Relaxed structures from a DFT study of interstitial Cl in Pb2ZrTiO6 (R3m)

They can include metastable forms and reference structures, such as a clean host or a free molecule. Learned potentials proposed many of the starting structures, and made any amorphous part.

A periodic cell (ClO36Pb12Ti6Zr6, charge -1), relaxed in r2SCAN:
61
Lattice="5.7339 -6.621 -4.7477 -2.867 8.2762 -4.7477 5.7339 6.621 4.7477" pbc="T T T"
O 4.247 2.465 -7.481
Pb 3.33 4.782 -7.065
Ti 2.957 1.623 -6.299
O 4.166 0.735 -5.184
O 2.78 3.239 -5.22
O 1.366 5.829 -5.155
O 4.327 5.781 -5.173
O 7.154 5.869 -5.195
Pb 0.253 3.27 -4.967
Pb 5.938 3.191 -4.767
Cl 4.542 -2.62 -4.339
Zr 5.688 -0.122 -3.92
Zr 8.696 4.954 -3.904
Zr 2.945 4.917 -3.827
O 7.196 -0.975 -2.879
O 5.76 1.695 -2.884
O 0.154 1.776 -2.925
O 1.328 4.057 -2.936
O 1.552 9.014 -2.852
O 4.308 8.982 -2.91
O 7.211 9.031 -2.859
O 4.35 3.994 -2.76
O 7.107 4.068 -2.85
O 8.545 6.677 -2.762
Pb 0.263 6.555 -2.661
O 2.791 6.636 -2.731
Pb 5.705 6.966 -2.63
O 4.218 -0.613 -2.51
Pb 2.96 1.471 -2.534
Pb 8.577 1.53 -2.525
Ti 0.042 3.26 -1.585
Ti 2.946 -1.669 -1.51
Ti 8.698 -1.662 -1.473
Ti 5.693 3.276 -1.527
Ti 2.86 8.302 -1.482
O 10.127 1.848 -0.869
O 0.572 5.259 -0.85
Pb 8.093 5.222 -0.684
O 7.069 7.472 -0.603
O 2.887 10.005 -0.589
O 8.385 -0.059 -0.495
O 2.648 0.031 -0.488
O 4.361 2.357 -0.538
O 7.231 2.521 -0.543
O 1.432 2.61 -0.452
O 5.696 4.883 -0.498
O 4.256 7.473 -0.521
O 1.414 7.678 -0.454
O 4.24 12.525 -0.464
Pb 5.917 -0.02 -0.136
Pb 2.768 4.883 -0.143
Zr 8.73 1.79 0.793
Zr 2.967 1.606 0.852
Zr 5.678 6.634 0.864
O 7.202 5.736 1.871
O 2.875 3.353 1.983
O 4.205 5.858 2.042
O 4.336 10.729 2.073
O 8.366 3.265 2.217
Pb 5.986 3.353 2.251
Pb 5.836 6.579 4.551

A periodic cell (ClO36Pb12Ti6Zr6, charge +1), relaxed in r2SCAN:
61
Lattice="5.7339 -6.621 -4.7477 -2.867 8.2762 -4.7477 5.7339 6.621 4.7477" pbc="T T T"
O 4.011 2.669 -7.623
O 3.016 0.106 -7.544
Ti 2.864 1.628 -6.259
O 4.804 1.258 -5.657
O 4.233 5.753 -5.358
O 2.754 3.178 -5.174
O 7.083 5.708 -5.212
O 5.746 -1.757 -5.113
O 1.134 5.58 -5.003
O -0.293 7.981 -4.924
Pb 0.087 3.305 -4.772
Pb 5.857 3.488 -4.829
O 3.882 0.584 -4.72
Zr 5.96 0.085 -4.1
Zr 2.914 4.945 -3.921
Zr 8.613 4.952 -3.743
O 6.031 1.796 -2.965
O 7.394 -0.792 -2.888
O 2.883 6.69 -2.915
O 4.368 3.992 -2.776
Pb 0.298 6.571 -2.791
O 1.445 4.032 -2.73
O 7.153 8.905 -2.719
O 1.459 8.996 -2.711
O 4.28 9.043 -2.688
Pb 5.981 -3.393 -2.639
O 7.131 4.176 -2.629
Pb 2.725 1.879 -2.518
Pb 8.503 1.674 -2.445
Pb 5.755 6.763 -2.438
Cl 4.468 -0.726 -2.302
Ti 8.586 -1.61 -1.473
Ti 5.699 3.266 -1.497
Ti 2.612 -1.866 -1.357
Ti -0.021 3.328 -1.426
Ti 2.944 8.312 -1.437
O 1.674 7.171 -0.612
O 7.112 7.274 -0.567
O 4.108 12.16 -0.578
O 4.36 2.271 -0.545
O 1.442 2.421 -0.502
O 7.213 2.412 -0.491
O 4.323 7.323 -0.499
O 8.531 -0.069 -0.428
O 10.126 2.384 -0.415
O 5.753 4.766 -0.352
O 2.706 9.75 -0.295
Pb 0.046 0.067 -0.08
Pb 8.324 4.863 -0.147
Pb 2.941 5.003 -0.118
Pb 5.939 0.106 0.04
Zr 2.883 1.568 0.849
Zr 5.744 6.625 0.935
Zr 8.658 1.697 0.952
O 2.837 3.346 1.9
O 8.658 3.41 1.969
O 4.315 5.613 2.014
O 7.262 5.674 1.985
O 5.832 8.331 1.956
O 4.416 10.673 1.987
Pb 5.473 3.403 2.252

A periodic cell (ClO36Pb12Ti6Zr6, atomic moments summing to 0.9 μB), relaxed in r2SCAN:
61
Lattice="5.7339 -6.621 -4.7477 -2.867 8.2762 -4.7477 5.7339 6.621 4.7477" pbc="T T T"
O 4.005 2.654 -7.636
O 3.047 0.085 -7.525
Ti 3.027 1.56 -6.162
O 4.997 1.39 -5.782
O 4.224 5.757 -5.352
O 2.802 3.162 -5.162
O 7.105 5.737 -5.21
O 5.741 -1.743 -5.149
O 1.147 5.55 -5.022
O -0.264 7.975 -4.918
Pb 0.113 3.288 -4.78
Pb 5.822 3.522 -4.844
O 3.707 0.438 -4.618
Zr 5.813 0.152 -4.192
Zr 2.909 4.961 -3.901
Zr 8.603 4.929 -3.751
O 5.996 1.797 -2.987
O 7.399 -0.782 -2.895
O 2.872 6.688 -2.886
O 4.363 3.999 -2.76
Pb 0.256 6.584 -2.797
O 7.159 8.905 -2.758
O 1.456 4.011 -2.736
O 1.484 9.013 -2.726
O 4.3 9.033 -2.675
Pb 5.953 -3.449 -2.61
O 7.148 4.155 -2.605
Pb 8.422 1.646 -2.479
Pb 2.746 1.853 -2.543
Pb 5.804 6.847 -2.461
Cl 4.554 -0.79 -2.27
Ti 8.542 -1.587 -1.503
Ti 5.693 3.296 -1.48
Ti 2.62 -1.861 -1.36
Ti -0.019 3.311 -1.441
Ti 2.937 8.299 -1.435
O 1.69 7.167 -0.57
O 7.097 7.297 -0.583
O 4.123 12.164 -0.573
O 4.354 2.263 -0.542
O 1.43 2.432 -0.485
O 7.169 2.353 -0.498
O 4.325 7.325 -0.492
O 8.533 -0.069 -0.43
O 10.117 2.394 -0.431
O 5.753 4.761 -0.33
O 2.698 9.755 -0.308
Pb 8.36 4.898 -0.145
Pb 2.87 5.058 -0.105
Pb -0.01 0.049 -0.021
Pb 5.921 0.149 0.057
Zr 2.876 1.576 0.839
Zr 8.667 1.705 0.941
Zr 5.747 6.619 0.929
O 2.838 3.324 1.933
O 8.665 3.417 1.964
O 4.318 5.617 2.012
O 7.294 5.695 1.986
O 5.852 8.324 1.953
O 4.432 10.666 1.951
Pb 5.439 3.417 2.274

A periodic cell (ClO36Pb12Ti6Zr6, charge -1), relaxed in r2SCAN:
61
Lattice="5.7339 -6.621 -4.7477 -2.867 8.2762 -4.7477 5.7339 6.621 4.7477" pbc="T T T"
O 4.38 2.367 -7.358
Ti 3.147 1.302 -6.227
O 4.238 -0.189 -5.78
Cl 2.41 3.482 -5.503
O 7.225 5.923 -5.303
O 4.413 5.839 -5.184
O 1.503 6.112 -5.103
O 5.999 -1.755 -5.044
Pb 5.592 3.58 -4.935
O 4.227 1.776 -4.602
Zr 5.519 0.2 -4.147
Zr 8.484 4.986 -3.935
Zr 2.855 5.284 -3.789
O 8.704 6.79 -3.075
Pb -0.151 6.456 -2.975
O 7.154 8.876 -3.009
Pb 5.585 -2.915 -2.946
O 4.383 4.094 -2.858
O 7.273 -0.768 -2.82
O 0.157 1.843 -2.812
O -1.291 4.227 -2.809
O 1.567 9.221 -2.789
O 3.079 -3.193 -2.726
O 4.382 -0.791 -2.74
O 7.133 4.179 -2.708
Pb 8.253 1.631 -2.558
O 5.916 1.686 -2.623
O 1.514 4.261 -2.633
O 2.999 6.815 -2.602
O 4.34 9.141 -2.641
Pb 2.725 1.883 -2.528
Pb 5.71 6.966 -2.473
Ti 2.817 -1.608 -1.555
Ti 8.495 -1.538 -1.561
Ti 2.726 8.421 -1.592
Ti -0.047 3.358 -1.541
Ti 5.624 3.403 -1.523
O 8.623 0.093 -0.581
Pb 5.449 0.175 -0.596
O 7.314 7.259 -0.577
O 2.944 0.069 -0.501
O 4.321 2.502 -0.487
O 7.165 2.563 -0.465
O 1.412 2.499 -0.444
O 10.112 2.605 -0.439
O 5.721 4.928 -0.397
O 1.46 7.542 -0.444
O 4.416 7.604 -0.444
O 2.907 9.97 -0.445
O 4.453 12.432 -0.446
Pb 5.326 9.908 -0.267
Pb 11.195 0.007 -0.185
Pb 8.3 4.869 -0.228
Pb 2.623 5.113 -0.21
Zr 2.74 1.667 0.862
Zr 8.537 1.725 0.875
Zr 5.704 6.704 0.883
O 2.953 3.451 1.928
O 4.314 5.794 1.987
O 7.295 5.777 1.951
Pb 5.383 3.495 2.053

A periodic cell (ClO36Pb12Ti6Zr6, charge +1), relaxed in HSE06:
61
Lattice="5.7339 -6.621 -4.7477 -2.867 8.2762 -4.7477 5.7339 6.621 4.7477" pbc="T T T"
O 4.027 2.65 -7.645
O 2.98 0.098 -7.534
Ti 2.862 1.643 -6.243
Ti -0.247 6.408 -6.066
O 4.786 1.246 -5.656
O 4.244 5.754 -5.356
O 5.762 -1.73 -5.183
O 2.793 3.188 -5.214
O 7.084 5.723 -5.236
O 1.133 5.589 -5.016
O 3.901 0.592 -4.755
Pb 5.862 3.477 -4.78
Pb 0.081 3.301 -4.72
Pb 3.055 8.343 -4.692
Zr 5.976 0.101 -4.092
Zr 2.918 4.934 -3.915
Zr 8.613 4.958 -3.721
O 6.011 1.778 -2.961
O 7.377 -0.82 -2.906
O 2.869 6.663 -2.924
O 1.441 4.002 -2.77
O 4.362 3.979 -2.794
Pb 0.336 6.584 -2.771
O 7.115 4.15 -2.677
O 7.156 8.918 -2.719
O 1.462 8.981 -2.747
O 4.261 9.022 -2.741
Pb 6.029 -3.415 -2.611
Pb 2.726 1.888 -2.491
Cl 4.453 -0.774 -2.364
Pb 8.5 1.685 -2.402
Pb 5.776 6.747 -2.391
Ti 8.593 -1.608 -1.46
Ti 5.697 3.272 -1.479
Ti -0.028 3.335 -1.406
Ti 2.965 8.325 -1.431
O 4.349 2.299 -0.552
O 1.677 7.22 -0.61
O 8.534 -0.066 -0.469
O 1.436 2.438 -0.514
O 7.207 2.425 -0.5
O 4.333 7.345 -0.517
O 7.11 7.306 -0.549
O 4.111 12.201 -0.54
O 10.106 2.42 -0.413
O 5.752 4.787 -0.411
O 2.757 9.777 -0.359
O 2.583 -0.274 -0.224
Pb 8.331 4.853 -0.073
Pb 2.945 4.988 -0.054
Pb 0.061 0.073 -0.038
Zr 2.896 1.566 0.856
Zr 5.745 6.63 0.948
Zr 8.654 1.688 0.968
O 2.83 3.327 1.895
O 8.598 3.382 1.986
O 4.296 5.605 1.98
O 7.228 5.643 1.981
O 5.802 8.314 1.967
O 4.407 10.668 1.982
Pb 5.492 3.417 2.292

A periodic cell (ClO36Pb12Ti6Zr6, net moment 1 μB), relaxed in HSE06:
61
Lattice="5.7339 -6.621 -4.7477 -2.867 8.2762 -4.7477 5.7339 6.621 4.7477" pbc="T T T"
O 4.018 2.638 -7.652
O 3.022 0.08 -7.519
Ti 3.033 1.562 -6.143
O 4.99 1.366 -5.784
O 4.237 5.753 -5.353
O 5.754 -1.733 -5.194
O 2.833 3.161 -5.198
O 7.096 5.74 -5.231
O 1.147 5.56 -5.036
Pb 5.828 3.503 -4.805
Pb 5.724 -6.565 -4.733
Pb 0.114 3.3 -4.735
O 3.719 0.448 -4.631
Zr 5.824 0.16 -4.188
Zr 2.909 4.955 -3.894
Zr 8.609 4.934 -3.734
O 5.988 1.782 -2.994
O 7.397 -0.801 -2.911
O 2.872 6.669 -2.897
O 1.457 3.988 -2.77
O 4.362 3.99 -2.779
Pb 0.283 6.599 -2.787
O 7.148 8.912 -2.775
O 1.475 8.995 -2.755
O 4.279 9.019 -2.718
Pb 5.967 -3.476 -2.573
O 7.14 4.141 -2.645
Pb 8.399 1.638 -2.45
Pb 2.746 1.865 -2.507
Pb 5.826 6.845 -2.419
Cl 4.552 -0.827 -2.309
Ti 8.543 -1.583 -1.491
Ti 5.692 3.307 -1.466
Ti -0.026 3.317 -1.421
Ti 2.952 8.308 -1.424
Ti 2.622 -1.861 -1.334
O 1.695 7.194 -0.575
O 7.104 7.314 -0.57
O 8.532 -0.07 -0.465
O 4.348 2.288 -0.549
O 1.427 2.44 -0.502
O 7.163 2.363 -0.513
O 4.335 7.35 -0.506
O 4.129 12.198 -0.545
O 10.112 2.416 -0.428
O 5.753 4.77 -0.373
O 2.739 9.767 -0.349
O 2.617 -0.29 -0.209
Pb 8.365 4.914 -0.085
Pb 2.867 5.049 -0.057
Pb 5.896 0.132 0.072
Zr 2.882 1.579 0.844
Zr 5.75 6.624 0.941
Zr 8.652 1.71 0.954
O 2.835 3.312 1.922
O 8.625 3.396 1.977
O 4.315 5.609 1.987
O 7.272 5.675 1.977
O 5.828 8.312 1.958
O 4.423 10.666 1.953
Pb 5.444 3.432 2.308

A periodic cell (ClO36Pb12Ti6Zr6, charge -1), relaxed in HSE06:
61
Lattice="5.7339 -6.621 -4.7477 -2.867 8.2762 -4.7477 5.7339 6.621 4.7477" pbc="T T T"
O 4.238 2.466 -7.501
Pb 3.333 4.776 -7.051
Ti 2.973 1.619 -6.286
O 4.174 0.735 -5.217
O 2.793 3.227 -5.227
O 1.356 5.823 -5.18
O 4.325 5.777 -5.183
O 7.145 5.871 -5.206
Pb 0.258 3.271 -4.92
Pb 5.94 3.189 -4.725
Cl 4.554 -2.624 -4.349
Zr 5.677 -0.127 -3.906
Zr 8.703 4.957 -3.888
Zr 2.963 4.916 -3.817
O 7.177 -0.974 -2.899
O 5.729 1.689 -2.902
O 1.339 4.06 -2.943
O 7.118 4.063 -2.858
O 1.56 9.028 -2.86
O 4.317 8.992 -2.928
O 7.204 9.032 -2.877
O 4.365 4.006 -2.768
O 2.79 6.641 -2.758
O 8.546 6.676 -2.769
Pb 0.275 6.549 -2.623
Pb 5.712 6.99 -2.609
O 4.196 -0.619 -2.53
Pb 2.957 1.445 -2.506
Pb 8.588 1.533 -2.488
Ti 0.051 3.252 -1.584
Ti 2.957 -1.675 -1.49
Ti 8.709 -1.665 -1.456
Ti 5.682 3.282 -1.509
Ti 2.858 8.308 -1.462
O 10.123 1.855 -0.867
O 0.573 5.25 -0.846
Pb 8.083 5.226 -0.653
O 7.214 2.509 -0.557
O 7.078 7.463 -0.614
O 2.898 9.997 -0.59
O 8.394 -0.072 -0.517
O 2.665 0.026 -0.491
O 4.358 2.368 -0.546
O 1.41 2.591 -0.485
O 5.707 4.879 -0.512
O 4.259 7.479 -0.546
O 1.428 7.676 -0.478
O 4.234 12.53 -0.477
Pb 0.097 -0.028 -0.16
Pb 5.942 -0.012 -0.09
Pb 2.741 4.887 -0.109
Zr 8.726 1.797 0.799
Zr 2.976 1.601 0.863
Zr 5.665 6.635 0.873
O 7.186 5.755 1.849
O 5.854 8.402 1.808
O 2.849 3.351 1.961
O 4.193 5.852 2.024
O 4.348 10.733 2.05
O 8.361 3.281 2.192
Pb 6.009 3.357 2.28

A periodic cell (ClO36Pb12Ti6Zr6, net moment 1 μB), relaxed in HSE06:
61
Lattice="5.7339 -6.621 -4.7477 -2.867 8.2762 -4.7477 5.7339 6.621 4.7477" pbc="T T T"
O 4.204 2.493 -7.558
Pb 3.315 4.858 -7.062
Ti 2.968 1.655 -6.286
O 4.211 0.819 -5.227
O 2.795 3.275 -5.246
O 1.35 5.816 -5.185
O 4.311 5.812 -5.175
O 7.133 5.863 -5.185
Pb 0.279 3.299 -5.03
Pb 5.929 3.254 -4.737
Cl 4.479 -2.994 -4.473
Zr 5.681 -0.068 -3.903
Zr 2.989 4.934 -3.817
Zr 8.724 4.939 -3.845
O 7.211 -0.91 -2.888
O 5.791 1.699 -2.851
O 0.243 1.771 -2.935
O 7.158 4.035 -2.863
O 1.363 4.091 -2.919
O 4.251 8.971 -2.908
O 4.407 4.026 -2.782
O 2.772 6.649 -2.753
O 8.571 6.693 -2.778
O 1.53 9.034 -2.848
O 7.155 9.014 -2.827
O 4.196 -0.802 -2.71
Pb 0.263 6.565 -2.574
Pb 5.773 6.882 -2.553
Pb 2.872 1.409 -2.505
Pb 8.349 1.585 -2.526
Ti 0.144 3.242 -1.709
Ti 2.958 -1.733 -1.528
Ti 5.677 3.305 -1.478
Ti 2.866 8.329 -1.46
Ti 8.723 -1.636 -1.446
O 10.158 1.823 -0.901
O 0.455 5.247 -0.751
O 7.223 2.519 -0.56
O 7.117 7.464 -0.6
O 2.916 10.02 -0.598
O 8.379 -0.053 -0.505
O 2.729 0.037 -0.548
O 4.382 2.43 -0.504
O 1.484 2.619 -0.538
O 5.755 4.942 -0.534
Pb 8.141 5.273 -0.465
O 4.283 7.507 -0.539
O 1.453 7.689 -0.451
O 4.218 12.571 -0.481
Pb 0.199 -0.127 -0.094
Pb 5.857 -0.067 -0.066
Pb 2.688 4.906 -0.1
Zr 8.622 1.667 0.836
Zr 2.97 1.637 0.859
Zr 5.616 6.644 0.875
O 7.203 5.766 1.808
O 2.833 3.371 1.969
O 4.22 5.825 2.049
O 4.413 10.713 2.008
O 8.336 3.249 2.215
Pb 5.945 3.378 2.303

A periodic cell (ClO36Pb12Ti6Zr6, charge -1), relaxed in HSE06:
61
Lattice="5.7339 -6.621 -4.7477 -2.867 8.2762 -4.7477 5.7339 6.621 4.7477" pbc="T T T"
O 4.362 2.327 -7.404
Ti 3.185 1.264 -6.199
O 4.26 -0.201 -5.778
Cl 2.441 3.475 -5.518
O 7.222 5.922 -5.307
O -1.276 5.839 -5.198
O 4.414 5.864 -5.191
O 1.509 6.112 -5.131
O 6.013 -1.775 -5.049
Pb 5.586 3.573 -4.874
O 4.253 1.76 -4.61
Zr 5.539 0.204 -4.147
Zr 8.481 4.975 -3.926
Zr 2.855 5.287 -3.783
Pb -0.142 6.408 -2.959
O 8.673 6.765 -3.047
O 7.107 8.893 -3.046
Pb 5.55 -2.881 -2.909
O 4.391 4.108 -2.863
O 4.392 -0.793 -2.769
O 7.288 -0.782 -2.836
O 0.16 1.841 -2.818
O -1.279 4.228 -2.828
O 1.562 9.216 -2.795
O 3.061 -3.176 -2.744
O 7.132 4.162 -2.738
O 1.512 4.271 -2.664
O 4.33 9.139 -2.66
O 5.926 1.684 -2.637
O 2.988 6.834 -2.632
Pb 8.234 1.64 -2.536
Pb 2.705 1.896 -2.514
Pb 5.713 6.993 -2.447
Ti 2.711 8.425 -1.611
Ti 2.802 -1.605 -1.537
Ti 8.479 -1.525 -1.536
Ti -0.052 3.343 -1.516
Ti 5.622 3.416 -1.504
O 8.602 0.097 -0.604
Pb 5.412 0.185 -0.584
O 7.349 7.264 -0.579
O 2.963 0.079 -0.521
O 1.427 2.487 -0.466
O 4.329 2.506 -0.508
O 7.169 2.578 -0.488
O 10.121 2.612 -0.461
O 1.474 7.543 -0.462
O 4.452 7.607 -0.453
O 2.925 9.977 -0.463
O 5.74 4.928 -0.415
Pb 8.287 4.881 -0.197
Pb 2.616 5.097 -0.163
Pb 5.331 9.886 -0.227
Pb 11.193 0.007 -0.122
Zr 2.73 1.661 0.878
Zr 8.505 1.737 0.883
Zr 5.707 6.701 0.899
O 2.949 3.44 1.918
O 7.301 5.783 1.949
O 4.324 5.782 1.971
Pb 5.348 3.514 2.106

A periodic cell (ClO36Pb12Ti6Zr6, charge +1), relaxed in DD-RSH-CAM:
61
Lattice="5.7339 -6.621 -4.7477 -2.867 8.2762 -4.7477 5.7339 6.621 4.7477" pbc="T T T"
O 4.048 2.622 -7.655
Ti 2.865 1.635 -6.231
Ti -0.242 6.411 -6.042
O 4.772 1.242 -5.656
O 4.248 5.764 -5.351
O 2.816 3.204 -5.25
O 7.074 5.729 -5.253
O 5.802 -1.716 -5.223
O 1.117 5.593 -5.005
O 3.902 0.589 -4.76
Pb 5.877 3.468 -4.753
Pb 0.084 3.309 -4.691
Pb 3.051 8.33 -4.697
Zr 5.983 0.108 -4.104
Zr 2.926 4.917 -3.918
Zr 8.628 4.961 -3.701
O 5.996 1.763 -2.952
O 7.379 -0.826 -2.92
O 2.84 6.645 -2.929
O 1.443 3.968 -2.799
O 4.369 3.969 -2.812
Pb 0.375 6.602 -2.754
O 8.677 6.714 -2.763
O 1.476 8.968 -2.777
O 4.26 8.979 -2.777
O 7.112 4.11 -2.717
O 7.175 8.93 -2.722
Pb 6.059 -3.444 -2.591
Pb 2.726 1.9 -2.477
Cl 4.45 -0.826 -2.403
Pb 8.487 1.686 -2.369
Pb 5.788 6.752 -2.357
Ti 8.591 -1.607 -1.461
Ti 5.701 3.275 -1.481
Ti -0.034 3.332 -1.396
Ti 2.973 8.33 -1.432
O 4.338 2.331 -0.563
O 1.674 7.27 -0.603
O 8.53 -0.053 -0.5
O 1.43 2.436 -0.521
O 7.201 2.434 -0.505
O 5.771 4.806 -0.453
O 7.106 7.341 -0.532
O 4.336 7.361 -0.522
O 4.099 12.245 -0.515
O 10.095 2.446 -0.402
O 2.788 9.807 -0.409
O 2.595 -0.258 -0.252
Pb 0.077 0.071 -0.012
Pb 8.299 4.842 -0.025
Pb 2.933 4.988 -0.026
Zr 2.91 1.569 0.847
Zr 8.661 1.683 0.984
Zr 5.736 6.638 0.96
O 2.804 3.32 1.891
O 8.546 3.365 2.009
O 4.275 5.595 1.957
O 7.207 5.626 1.979
O 5.782 8.307 1.982
O 4.415 10.665 1.982
Pb 5.503 3.42 2.343

A periodic cell (ClO36Pb12Ti6Zr6, net moment 1 μB), relaxed in DD-RSH-CAM:
61
Lattice="5.7339 -6.621 -4.7477 -2.867 8.2762 -4.7477 5.7339 6.621 4.7477" pbc="T T T"
O 4.035 2.589 -7.672
Pb 3.131 4.737 -7.281
Ti 3.047 1.543 -6.128
Ti -0.239 6.426 -6.056
O 4.989 1.356 -5.778
O 2.872 3.182 -5.258
O 4.245 5.755 -5.341
O 5.81 -1.713 -5.25
O 7.087 5.743 -5.247
O 1.136 5.564 -5.018
Pb 5.841 3.5 -4.766
Pb 5.721 -6.563 -4.711
Pb 0.111 3.315 -4.699
O 3.722 0.452 -4.635
Zr 5.837 0.161 -4.203
Zr 2.921 4.944 -3.895
Zr 8.631 4.935 -3.708
O 5.978 1.752 -2.984
O 7.411 -0.806 -2.914
O 2.835 6.645 -2.898
O 1.464 3.936 -2.812
O 4.365 3.966 -2.801
Pb 0.341 6.65 -2.783
O 7.142 8.926 -2.801
O 1.475 8.964 -2.78
O 4.26 8.981 -2.77
O 7.127 4.097 -2.691
O 8.697 6.692 -2.735
Pb 2.742 1.883 -2.479
Cl 4.571 -0.905 -2.368
Pb 8.367 1.624 -2.428
Pb 5.844 6.868 -2.394
Ti 8.54 -1.589 -1.487
Ti 5.693 3.316 -1.466
Ti -0.041 3.309 -1.405
Ti 2.97 8.318 -1.423
O 4.336 2.322 -0.553
O 1.709 7.244 -0.551
O 8.523 -0.054 -0.507
O 1.427 2.44 -0.509
O 7.15 2.371 -0.524
O 7.102 7.347 -0.545
O 4.348 7.379 -0.515
O 4.116 12.263 -0.504
O 10.104 2.452 -0.399
O 5.777 4.794 -0.422
O 2.784 9.808 -0.406
O 2.651 -0.263 -0.254
Pb 8.337 4.927 -0.033
Pb 2.847 5.046 -0.024
Pb 5.883 0.12 0.06
Zr 2.896 1.585 0.835
Zr 8.638 1.72 0.958
Zr 5.733 6.639 0.956
O 2.81 3.297 1.926
O 8.552 3.373 2.019
O 4.295 5.589 1.962
O 7.253 5.657 1.967
O 5.796 8.304 1.981
O 4.435 10.663 1.96
Pb 5.456 3.443 2.354

A periodic cell (ClO36Pb12Ti6Zr6, charge -1), relaxed in DD-RSH-CAM:
61
Lattice="5.7339 -6.621 -4.7477 -2.867 8.2762 -4.7477 5.7339 6.621 4.7477" pbc="T T T"
O 4.227 2.47 -7.513
Pb 3.331 4.771 -7.044
Ti 2.979 1.618 -6.286
O 4.185 0.744 -5.235
O 2.801 3.224 -5.232
O 1.344 5.814 -5.189
O 4.323 5.772 -5.195
O 7.144 5.868 -5.217
Pb 0.278 3.277 -4.897
Pb 5.955 3.182 -4.705
Cl 4.563 -2.631 -4.365
Zr 5.662 -0.127 -3.895
Zr 8.706 4.959 -3.874
Zr 2.978 4.915 -3.81
O 7.168 -0.972 -2.912
O 5.721 1.689 -2.91
O 7.128 4.05 -2.856
O 1.351 4.058 -2.944
O 1.568 9.042 -2.86
O 4.315 8.994 -2.94
O 7.194 9.028 -2.885
O 4.383 4.016 -2.77
O 2.795 6.651 -2.778
O 8.55 6.68 -2.77
Pb 0.297 6.549 -2.595
Pb 5.717 7.011 -2.582
O 4.174 -0.632 -2.55
Pb 2.96 1.422 -2.481
Pb 8.58 1.519 -2.46
Ti 0.052 3.243 -1.598
Ti 2.957 -1.681 -1.48
Ti 8.707 -1.675 -1.453
Ti 5.679 3.282 -1.504
Ti 2.858 8.32 -1.46
O 10.112 1.861 -0.864
O 0.57 5.25 -0.84
O 4.35 2.377 -0.552
O 7.203 2.49 -0.564
Pb 8.075 5.232 -0.627
O 4.272 7.487 -0.572
O 7.092 7.456 -0.614
O 2.903 9.995 -0.587
O 8.392 -0.082 -0.533
O 2.68 0.024 -0.492
O 1.403 2.58 -0.51
O 5.725 4.873 -0.513
O 1.439 7.673 -0.495
O 4.231 12.526 -0.487
Pb 0.096 -0.015 -0.134
Pb 5.952 -0.014 -0.077
Pb 2.712 4.881 -0.088
Zr 8.72 1.807 0.808
Zr 2.983 1.596 0.868
Zr 5.642 6.637 0.88
O 7.162 5.773 1.846
O 5.835 8.41 1.798
O 2.829 3.352 1.949
O 4.179 5.848 2.02
O 4.37 10.74 2.031
O 8.355 3.302 2.173
Pb 6.016 3.37 2.306

A periodic cell (ClO36Pb12Ti6Zr6, net moment 1 μB), relaxed in DD-RSH-CAM:
61
Lattice="5.7339 -6.621 -4.7477 -2.867 8.2762 -4.7477 5.7339 6.621 4.7477" pbc="T T T"
O 4.198 2.498 -7.564
Pb 3.302 4.841 -7.057
Ti 2.973 1.646 -6.289
O 4.215 0.82 -5.248
O 2.795 3.263 -5.245
O 1.34 5.792 -5.203
O 4.314 5.794 -5.192
O 7.129 5.856 -5.202
Pb 0.312 3.303 -5.013
Pb -2.65 8.13 -4.823
Pb 3.003 8.199 -4.777
Pb 5.94 3.253 -4.721
Cl 4.496 -3.019 -4.503
Zr 5.654 -0.073 -3.891
Zr 3.012 4.929 -3.811
Zr 8.732 4.934 -3.819
O 0.229 1.795 -2.968
O 7.204 -0.883 -2.892
O 5.792 1.708 -2.871
O 7.167 4.029 -2.868
O 1.38 4.105 -2.912
O 4.245 8.993 -2.907
O 4.429 4.043 -2.778
O 2.781 6.667 -2.791
O 8.586 6.709 -2.802
O 7.141 9.016 -2.824
O 1.54 9.056 -2.843
O 4.168 -0.801 -2.719
Pb 2.85 1.392 -2.473
Pb 8.296 1.564 -2.517
Pb 0.286 6.565 -2.53
Pb 5.791 6.899 -2.523
Ti 0.152 3.233 -1.739
Ti 2.964 -1.747 -1.519
Ti 5.67 3.309 -1.47
Ti 2.872 8.347 -1.46
Ti 8.719 -1.641 -1.438
O 10.148 1.813 -0.924
O 0.457 5.253 -0.73
O 7.209 2.494 -0.578
O 1.485 2.601 -0.577
O 4.297 7.507 -0.568
O 7.135 7.454 -0.612
O 2.919 10.012 -0.584
O 8.383 -0.069 -0.491
O 2.737 0.028 -0.541
O 4.376 2.436 -0.512
O 5.77 4.927 -0.516
O 1.467 7.687 -0.48
O 4.214 12.561 -0.497
Pb 8.13 5.281 -0.376
Pb 2.66 4.9 -0.072
Zr 8.619 1.665 0.837
Zr 2.978 1.636 0.862
Zr 5.576 6.648 0.879
O 7.186 5.806 1.796
O 2.808 3.386 1.942
O 4.441 10.731 2
O 4.203 5.831 2.052
O 8.327 3.287 2.176
Pb 5.949 3.376 2.338
